Relaxed structures: InGa3PAs3

In InGa3PAs3, one P atom in 4 was replaced by S, Se or Te. All runs used one cell of 32 atoms, in which the atoms and the lattice relaxed.

InGa3PAs3 (P3m1), relaxed in GAM (VASP):
{"group": "P3m1", "cell": {"a": 4.131, "c": 13.667}, "sites": [["As", "1a", 0, 0, 0.9334], ["As", "1c", "2/3", "1/3", 0.18], ["As", "1c", "2/3", "1/3", 0.686], ["Ga", "1a", 0, 0, 0.7475], ["Ga", "1c", "2/3", "1/3", 0.5008], ["Ga", "1c", "2/3", "1/3", 0.9955], ["In", "1a", 0, 0, 0.2579], ["P", "1a", 0, 0, 0.447]]}

InGa3PAs3 (P3m1), relaxed in HSE06 (our DFT code):
{"group": "P3m1", "cell": {"a": 4.04, "c": 13.369}, "sites": [["As", "1a", 0, 0, 0.9334], ["As", "1c", "2/3", "1/3", 0.1779], ["As", "1c", "2/3", "1/3", 0.6873], ["Ga", "1a", 0, 0, 0.7486], ["Ga", "1c", "2/3", "1/3", 0.5022], ["Ga", "1c", "2/3", "1/3", 0.9944], ["In", "1a", 0, 0, 0.2565], ["P", "1a", 0, 0, 0.4477]]}

S substituting for P in InGa3PAs3 (P3m1), 1 in 4, relaxed in r2SCAN (our DFT code):
{"group": "P3m1", "cell": {"a": 8.118, "c": 13.303}, "sites": [["As", "1a", 0, 0, 0.9323], ["As", "1b", "1/3", "2/3", 0.1773], ["As", "1b", "1/3", "2/3", 0.6894], ["As", "3d", 0, 0.5, 0.9335], ["As", "3d", 0.334, 0.167, 0.6881], ["As", "3d", 0.3351, 0.1675, 0.1781], ["Ga", "1a", 0, 0, 0.7464], ["Ga", "1b", "1/3", "2/3", 0.5043], ["Ga", "1b", "1/3", "2/3", 0.9927], ["Ga", "3d", 0.0005, 0.5003, 0.748], ["Ga", "3d", 0.3328, 0.1664, 0.9929], ["Ga", "3d", 0.3485, 0.1742, 0.5042], ["In", "1a", 0, 0, 0.2526], ["In", "3d", 0.0011, 0.5006, 0.2564], ["P", "3d", 0.0005, 0.5003, 0.4482], ["S", "1a", 0, 0, 0.4487]]}

S substituting for P in InGa3PAs3 (P3m1), 1 in 4, relaxed in PBEsol (our DFT code):
{"group": "P3m1", "cell": {"a": 8.105, "c": 13.247}, "sites": [["As", "1a", 0, 0, 0.9328], ["As", "1b", "1/3", "2/3", 0.1772], ["As", "1b", "1/3", "2/3", 0.6893], ["As", "3d", 0.3339, 0.1669, 0.6882], ["As", "3d", 0.3352, 0.1676, 0.1784], ["As", "3d", 0.5001, 0.0002, 0.9339], ["Ga", "1a", 0, 0, 0.7465], ["Ga", "1b", "1/3", "2/3", 0.5035], ["Ga", "1b", "1/3", "2/3", 0.9921], ["Ga", "3d", 0.0005, 0.5003, 0.7479], ["Ga", "3d", 0.3327, 0.1663, 0.9927], ["Ga", "3d", 0.3481, 0.174, 0.5037], ["In", "1a", 0, 0, 0.2529], ["In", "3d", 0.0014, 0.5007, 0.2564], ["P", "3d", 0.0011, 0.5005, 0.4482], ["S", "1a", 0, 0, 0.4494]]}

S substituting for P in InGa3PAs3 (P3m1), 1 in 4, relaxed in GAM (VASP):
{"group": "P3m1", "cell": {"a": 8.345, "c": 13.599}, "sites": [["As", "1a", 0, 0, 0.9332], ["As", "1b", "1/3", "2/3", 0.1807], ["As", "1b", "1/3", "2/3", 0.6883], ["As", "3d", 0.3344, 0.1672, 0.687], ["As", "3d", 0.3352, 0.1676, 0.1806], ["As", "3d", 0.5001, 0.0001, 0.935], ["Ga", "1a", 0, 0, 0.7453], ["Ga", "1b", "1/3", "2/3", 0.5022], ["Ga", "1b", "1/3", "2/3", 0.9942], ["Ga", "3d", 0.0008, 0.5004, 0.748], ["Ga", "3d", 0.3328, 0.1664, 0.9939], ["Ga", "3d", 0.3536, 0.1768, 0.5023], ["In", "1a", 0, 0, 0.2517], ["In", "3d", 0.0007, 0.5003, 0.2565], ["P", "3d", 0.5005, 0.0011, 0.4467], ["S", "1a", 0, 0, 0.4464]]}

S substituting for P in InGa3PAs3 (P3m1), 1 in 4, relaxed in HSE06 (our DFT code):
{"group": "P3m1", "cell": {"a": 8.129, "c": 13.336}, "sites": [["As", "1a", 0, 0, 0.9326], ["As", "1b", "1/3", "2/3", 0.1787], ["As", "1b", "1/3", "2/3", 0.6886], ["As", "3d", 0.0002, 0.5001, 0.9341], ["As", "3d", 0.3345, 0.1673, 0.1789], ["As", "3d", 0.3349, 0.1674, 0.6873], ["Ga", "1a", 0, 0, 0.7462], ["Ga", "1b", "1/3", "2/3", 0.5032], ["Ga", "1b", "1/3", "2/3", 0.9942], ["Ga", "3d", 0.3327, 0.1663, 0.9937], ["Ga", "3d", 0.347, 0.1735, 0.5025], ["Ga", "3d", 0.5001, 0.0002, 0.7484], ["In", "1a", 0, 0, 0.2535], ["In", "3d", 0.0005, 0.5003, 0.2565], ["P", "3d", 0.5001, 0.0003, 0.4476], ["S", "1a", 0, 0, 0.448]]}

Se substituting for P in InGa3PAs3 (P3m1), 1 in 4, relaxed in r2SCAN (our DFT code):
{"group": "P3m1", "cell": {"a": 8.145, "c": 13.326}, "sites": [["As", "1a", 0, 0, 0.9325], ["As", "1b", "1/3", "2/3", 0.1782], ["As", "1b", "1/3", "2/3", 0.6894], ["As", "3d", 0.0007, 0.5003, 0.9339], ["As", "3d", 0.3352, 0.1676, 0.6894], ["As", "3d", 0.3377, 0.1688, 0.1767], ["Ga", "1a", 0, 0, 0.7462], ["Ga", "1b", "1/3", "2/3", 0.5044], ["Ga", "1b", "1/3", "2/3", 0.9934], ["Ga", "3d", 0.0012, 0.5006, 0.7489], ["Ga", "3d", 0.3335, 0.1668, 0.9917], ["Ga", "3d", 0.3572, 0.1786, 0.5062], ["In", "1a", 0, 0, 0.2451], ["In", "3d", 0.0008, 0.5004, 0.2562], ["P", "3d", 0.0005, 0.5002, 0.4483], ["Se", "1a", 0, 0, 0.4484]]}

Se substituting for P in InGa3PAs3 (P3m1), 1 in 4, relaxed in PBEsol (our DFT code):
{"group": "P3m1", "cell": {"a": 8.127, "c": 13.278}, "sites": [["As", "1a", 0, 0, 0.9325], ["As", "1b", "1/3", "2/3", 0.1782], ["As", "1b", "1/3", "2/3", 0.6893], ["As", "3d", 0.0006, 0.5003, 0.9341], ["As", "3d", 0.3352, 0.1676, 0.6894], ["As", "3d", 0.3378, 0.1689, 0.177], ["Ga", "1a", 0, 0, 0.746], ["Ga", "1b", "1/3", "2/3", 0.5039], ["Ga", "1b", "1/3", "2/3", 0.9932], ["Ga", "3d", 0.0012, 0.5006, 0.7487], ["Ga", "3d", 0.3334, 0.1667, 0.9917], ["Ga", "3d", 0.3568, 0.1784, 0.5057], ["In", "1a", 0, 0, 0.2459], ["In", "3d", 0.001, 0.5005, 0.2565], ["P", "3d", 0.0011, 0.5005, 0.4483], ["Se", "1a", 0, 0, 0.4489]]}

Se substituting for P in InGa3PAs3 (P3m1), 1 in 4, relaxed in GAM (VASP):
{"group": "P3m1", "cell": {"a": 8.369, "c": 13.646}, "sites": [["As", "1a", 0, 0, 0.9333], ["As", "1b", "1/3", "2/3", 0.1817], ["As", "1b", "1/3", "2/3", 0.6887], ["As", "3d", 0.0006, 0.5003, 0.9351], ["As", "3d", 0.3358, 0.1679, 0.688], ["As", "3d", 0.338, 0.169, 0.1792], ["Ga", "1a", 0, 0, 0.7454], ["Ga", "1b", "1/3", "2/3", 0.5029], ["Ga", "1b", "1/3", "2/3", 0.995], ["Ga", "3d", 0.001, 0.5005, 0.7488], ["Ga", "3d", 0.3338, 0.1669, 0.9929], ["Ga", "3d", 0.361, 0.1805, 0.504], ["In", "1a", 0, 0, 0.2435], ["In", "3d", 0.0004, 0.5002, 0.2568], ["P", "3d", 0.5008, 0.0017, 0.4469], ["Se", "1a", 0, 0, 0.4467]]}

Se substituting for P in InGa3PAs3 (P3m1), 1 in 4, relaxed in HSE06 (our DFT code):
{"group": "P3m1", "cell": {"a": 8.15, "c": 13.36}, "sites": [["As", "1a", 0, 0, 0.9326], ["As", "1b", "1/3", "2/3", 0.1796], ["As", "1b", "1/3", "2/3", 0.6889], ["As", "3d", 0.0009, 0.5004, 0.9343], ["As", "3d", 0.336, 0.168, 0.6885], ["As", "3d", 0.3371, 0.1686, 0.1774], ["Ga", "1a", 0, 0, 0.7459], ["Ga", "1b", "1/3", "2/3", 0.5035], ["Ga", "1b", "1/3", "2/3", 0.9948], ["Ga", "3d", 0.0008, 0.5004, 0.7491], ["Ga", "3d", 0.3335, 0.1668, 0.9925], ["Ga", "3d", 0.3567, 0.1784, 0.505], ["In", "1a", 0, 0, 0.2463], ["In", "3d", 0.0002, 0.5001, 0.2564], ["P", "3d", 0.5002, 0.0005, 0.4477], ["Se", "1a", 0, 0, 0.4477]]}

Te substituting for P in InGa3PAs3 (P3m1), 1 in 4, relaxed in r2SCAN (our DFT code):
{"group": "P3m1", "cell": {"a": 8.183, "c": 13.376}, "sites": [["As", "1a", 0, 0, 0.9324], ["As", "1b", "1/3", "2/3", 0.1796], ["As", "1b", "1/3", "2/3", 0.6895], ["As", "3d", 0.0017, 0.5008, 0.9341], ["As", "3d", 0.3373, 0.1686, 0.6913], ["As", "3d", 0.3418, 0.1709, 0.1747], ["Ga", "1a", 0, 0, 0.7457], ["Ga", "1b", "1/3", "2/3", 0.505], ["Ga", "1b", "1/3", "2/3", 0.9946], ["Ga", "3d", 0.002, 0.501, 0.7499], ["Ga", "3d", 0.3347, 0.1674, 0.9903], ["Ga", "3d", 0.3687, 0.1843, 0.5092], ["In", "1a", 0, 0, 0.2332], ["In", "3d", 0.0005, 0.5003, 0.2567], ["P", "3d", 0.0004, 0.5002, 0.4489], ["Te", "1a", 0, 0, 0.4468]]}

Te substituting for P in InGa3PAs3 (P3m1), 1 in 4, relaxed in PBEsol (our DFT code):
{"group": "P3m1", "cell": {"a": 8.168, "c": 13.316}, "sites": [["As", "1a", 0, 0, 0.9325], ["As", "1b", "1/3", "2/3", 0.1797], ["As", "1b", "1/3", "2/3", 0.6897], ["As", "3d", 0.0016, 0.5008, 0.9347], ["As", "3d", 0.3374, 0.1687, 0.6913], ["As", "3d", 0.3422, 0.1711, 0.1749], ["Ga", "1a", 0, 0, 0.7452], ["Ga", "1b", "1/3", "2/3", 0.5046], ["Ga", "1b", "1/3", "2/3", 0.9943], ["Ga", "3d", 0.002, 0.501, 0.75], ["Ga", "3d", 0.3346, 0.1673, 0.99], ["Ga", "3d", 0.3684, 0.1842, 0.5085], ["In", "1a", 0, 0, 0.2336], ["In", "3d", 0.0007, 0.5004, 0.2568], ["P", "3d", 0.001, 0.5005, 0.4488], ["Te", "1a", 0, 0, 0.4473]]}

Te substituting for P in InGa3PAs3 (P3m1), 1 in 4, relaxed in GAM (VASP):
{"group": "P3m1", "cell": {"a": 8.407, "c": 13.707}, "sites": [["As", "1a", 0, 0, 0.9326], ["As", "1b", "1/3", "2/3", 0.1831], ["As", "1b", "1/3", "2/3", 0.6891], ["As", "3d", 0.0017, 0.5009, 0.9352], ["As", "3d", 0.3382, 0.1691, 0.6901], ["As", "3d", 0.3411, 0.1705, 0.1765], ["Ga", "1a", 0, 0, 0.7448], ["Ga", "1b", "1/3", "2/3", 0.5035], ["Ga", "1b", "1/3", "2/3", 0.9961], ["Ga", "3d", 0.0018, 0.5009, 0.7502], ["Ga", "3d", 0.335, 0.1675, 0.9907], ["Ga", "3d", 0.37, 0.185, 0.5072], ["In", "1a", 0, 0, 0.233], ["In", "3d", 0.5002, 0.0005, 0.257], ["P", "3d", 0.5017, 0.0034, 0.4476], ["Te", "1a", 0, 0, 0.4462]]}

Te substituting for P in InGa3PAs3 (P3m1), 1 in 4, relaxed in HSE06 (our DFT code):
{"group": "P3m1", "cell": {"a": 8.19, "c": 13.4}, "sites": [["As", "1a", 0, 0, 0.9326], ["As", "1b", "1/3", "2/3", 0.1803], ["As", "1b", "1/3", "2/3", 0.6887], ["As", "3d", 0.0017, 0.5008, 0.9344], ["As", "3d", 0.3377, 0.1689, 0.6905], ["As", "3d", 0.3412, 0.1706, 0.1756], ["Ga", "1a", 0, 0, 0.7455], ["Ga", "1b", "1/3", "2/3", 0.5033], ["Ga", "1b", "1/3", "2/3", 0.9952], ["Ga", "3d", 0.0021, 0.5011, 0.7499], ["Ga", "3d", 0.3346, 0.1673, 0.9911], ["Ga", "3d", 0.3713, 0.1857, 0.5084], ["In", "1a", 0, 0, 0.2351], ["In", "3d", 0.0004, 0.5002, 0.2567], ["P", "3d", 0.0009, 0.5004, 0.4481], ["Te", "1a", 0, 0, 0.4476]]}
